Relaxed structures: HfWO5

One point defect at a time was put into HfWO5: O vacancy (site 5 of 10); W vacancy (site 2 of 2). The perfect cell has 28 atoms. Its lattice was held, and the atoms relaxed.

HfWO5 (Pm), relaxed in r2SCAN (VASP):
{"group": "Pm", "cell": {"a": 6.405, "b": 3.775, "c": 7.417, "beta": 91.5}, "sites": [["Hf", "1a", 0.4596, 0, 0.9782], ["Hf", "1a", 0.9921, 0, 0.7414], ["O", "1a", 0.1175, 0, 0.0138], ["O", "1a", 0.3239, 0, 0.3563], ["O", "1a", 0.3275, 0, 0.7104], ["O", "1a", 0.6845, 0, 0.7844], ["O", "1a", 0.742, 0, 0.1382], ["O", "1a", 0.8416, 0, 0.4733], ["O", "1b", 0.0281, 0.5, 0.2686], ["O", "1b", 0.0377, 0.5, 0.694], ["O", "1b", 0.4458, 0.5, 0.046], ["O", "1b", 0.558, 0.5, 0.5192], ["W", "1a", 0.5257, 0, 0.5333], ["W", "1a", 0.9902, 0, 0.2428]]}

HfWO5 (Pm), relaxed in PBEsol (GPAW):
{"group": "Pm", "cell": {"a": 6.413, "b": 3.768, "c": 7.409, "beta": 91.59}, "sites": [["Hf", "1a", 0.4585, 0, 0.9797], ["Hf", "1a", 0.9928, 0, 0.7392], ["O", "1a", 0.1172, 0, 0.0135], ["O", "1a", 0.3228, 0, 0.3588], ["O", "1a", 0.3287, 0, 0.7115], ["O", "1a", 0.6847, 0, 0.785], ["O", "1a", 0.7449, 0, 0.1362], ["O", "1a", 0.8375, 0, 0.4712], ["O", "1b", 0.0279, 0.5, 0.2683], ["O", "1b", 0.0418, 0.5, 0.6841], ["O", "1b", 0.446, 0.5, 0.0546], ["O", "1b", 0.5566, 0.5, 0.5211], ["W", "1a", 0.525, 0, 0.534], ["W", "1a", 0.9897, 0, 0.2428]]}

A neutral O vacancy (site 5 of 10) in HfWO5 (Pm), 28-atom cell, spin-polarized, relaxed in r2SCAN (VASP) (doubtful: the result may have an error that comes from the set-up or the analysis):
27
Lattice="-6.4042 3.7753 0.0817 6.4042 3.7753 -0.0817 0.0993 -3.7753 -7.4165" pbc="T T T"
Hf -3.07 0 -7.259
Hf 3.334 0 -7.285
Hf 0.31 3.775 -5.911
O 2.064 0 -5.675
O -0.093 -1.856 -5.617
O -0.093 1.856 -5.617
O -3.884 0 -5.458
O 4.458 0 -5.326
Hf 0.126 0 -5.044
W 3.233 0 -3.966
O 3.003 1.925 -3.684
O 0.722 3.775 -3.737
O -3.402 1.85 -3.603
W 2.617 3.775 -3.52
O -1.27 0 -3.364
O 1.317 0 -3.274
O -1.87 3.775 -2.535
O -0.057 1.889 -1.877
O -0.057 5.661 -1.877
W -0.117 0 -1.847
W -0.127 3.775 -1.717
O 1.873 3.775 -1.59
O 3.4 1.886 -0.377
O 5.271 3.775 -0.378
O -3.004 1.889 -0.296
O -5.108 3.775 -0.348
O -0.804 3.775 -0.051

A neutral O vacancy (site 5 of 10) in HfWO5 (Pm), 28-atom cell, spin-polarized, relaxed in PBEsol (GPAW) (doubtful: the result may have an error that comes from the set-up or the analysis):
27
Lattice="-6.4121 3.7682 0.087 6.4121 3.7682 -0.087 0.1056 -3.7682 -7.4087" pbc="T T T"
Hf 3.353 0 -7.274
Hf -3.039 0 -7.238
Hf 0.327 3.768 -5.909
O 2.066 0 -5.658
O -0.126 -1.853 -5.608
O -0.126 1.853 -5.608
O -3.873 0 -5.424
O 4.457 0 -5.328
Hf 0.119 0 -5.011
W 3.235 0 -3.965
O 3.016 1.921 -3.681
O 0.757 3.768 -3.733
O -3.396 1.847 -3.594
W 2.632 3.768 -3.505
O -1.287 0 -3.336
O 1.325 0 -3.246
O -1.849 3.768 -2.562
O -0.059 1.888 -1.872
O -0.059 5.649 -1.872
W -0.113 0 -1.835
W -0.137 3.768 -1.723
O 1.883 3.768 -1.641
O 3.4 1.885 -0.428
O 5.291 3.768 -0.37
O -3.012 1.883 -0.341
O -5.11 3.768 -0.334
O -0.813 3.768 -0.049
